Ti2VCu3 (P4/mmm)

This crystal was modelled from Ti2VIr3 (P4/mmm) by replacing Ir by Cu.

Structure relaxed by PBEsol in our DFT code. Relaxed separately: the hybrid HSE06 (our DFT code).

Computing times, on virtual CPUs of a shared AMD EPYC server
Method | k-points | One run
PBEsol (our DFT code) | 13×13×4 | 32 s on 1 CPU
r2SCAN (our DFT code) | 13×13×4 | 43 s on 1 CPU
HSE06 (our DFT code) | 11×11×3 | 33 s on 4 CPUs
HISS (our DFT code) | 11×11×3 | 36 s on 4 CPUs
One run is the wall time to compute the 6-atom cell from scratch, at fixed geometry with those k-points, plus any analysis of its bands, orbitals and charges, which differs between methods.

The plasma energy is the unscreened one, from the bands' slopes on the Fermi surface, which was sampled on a fine grid of its own, and not on the k-mesh. It is not the plasmon's energy, which is shifted by transitions between bands. Among metals that have been measured, Drude fits to optical data mostly come within 10% of such values for simple and noble metals. They are up to about 40% lower for transition metals and their compounds, and lower still for strongly correlated ones. The mean over directions is a root mean square, and can be far from the value in any one direction: here the values in the basal plane and along c differ by a factor of up to 1.7. The product ρλ of resistivity and mean free path follows from the Fermi surface alone, which was sampled on a fine grid of its own, and not on the k-mesh. It assumes one mean free path λ for all electrons, and gives neither ρ nor λ by itself. The smaller it is, the less resistivity a thin film's or wire's surfaces add. As a guide to real films it is rough: among metals that have been measured, fits to resistivity against thickness match it for some, and are larger for most, at times tenfold. The mean over directions is a harmonic one, and can be far from the value in any one direction: here the values in the basal plane and along c differ by a factor of up to 3.2. HSE06 tends to make a metal's bands too wide and its moments too large, so a GGA is often nearer to measurement.

The crystal is tetragonal (P4/mmm). Its primitive cell in JSON:
{"lattice_angstrom": [[2.5952, 0.0, 0.0], [0.0, 2.5952, 0.0], [0.0, 0.0, 11.6275]], "species": ["Ti", "Ti", "V", "Cu", "Cu", "Cu"], "fractional": [[0.0, 0.0, 0.3304], [0.0, 0.0, 0.6696], [0.0, 0.0, 0.0], [0.5, 0.5, 0.5], [0.5, 0.5, 0.16], [0.5, 0.5, 0.84]]}

Property | PBEsol | HSE06
Formation energy (eV/atom) | 0.005 | 0.134
Volume per atom (Å³) | 13.05 | 13.57
Drude plasma energy (mean over directions), in eV | 5.80 | n/a
Resistivity times mean free path, ρλ (mean over directions), in 10⁻¹⁶ Ω m² | 6.39 | n/a

It has no band gap in PBEsol, and the states at the Fermi level are mainly Ti d and V d. It has none in HSE06 or HISS either.

At 0 K, PBEsol in the program VASP finds no imaginary vibration at the zone centre, though the machine-learned potential PET-OMat-S finds almost no stiffness against one strain.